Relaxed structures: Pt3Ge4

In Pt3Ge4, a fraction x of the Pt atoms was replaced by Pd. Every composition used one cell of 14 atoms with 6 of these sites, and the atoms and the lattice relaxed.

Pt3Ge4 (C2/m), relaxed in PBEsol (VASP):
{"group": "C2/m", "cell": {"a": 6.883, "b": 3.989, "c": 9.194, "beta": 104.4}, "sites": [["Ge", "4i", 0.1189, 0.5, 0.8593], ["Ge", "4i", 0.1977, 0, 0.5932], ["Pt", "2a", 0, 0, 0], ["Pt", "4i", 0.1017, 0, 0.3022]]}

Pd3Ge4 (C2/m), relaxed in PBEsol (VASP):
{"group": "C2/m", "cell": {"a": 6.823, "b": 3.92, "c": 9.257, "beta": 104.21}, "sites": [["Ge", "4i", 0.1205, 0.5, 0.8584], ["Ge", "4i", 0.1956, 0, 0.5876], ["Pd", "2a", 0, 0, 0], ["Pd", "4i", 0.0983, 0, 0.297]]}
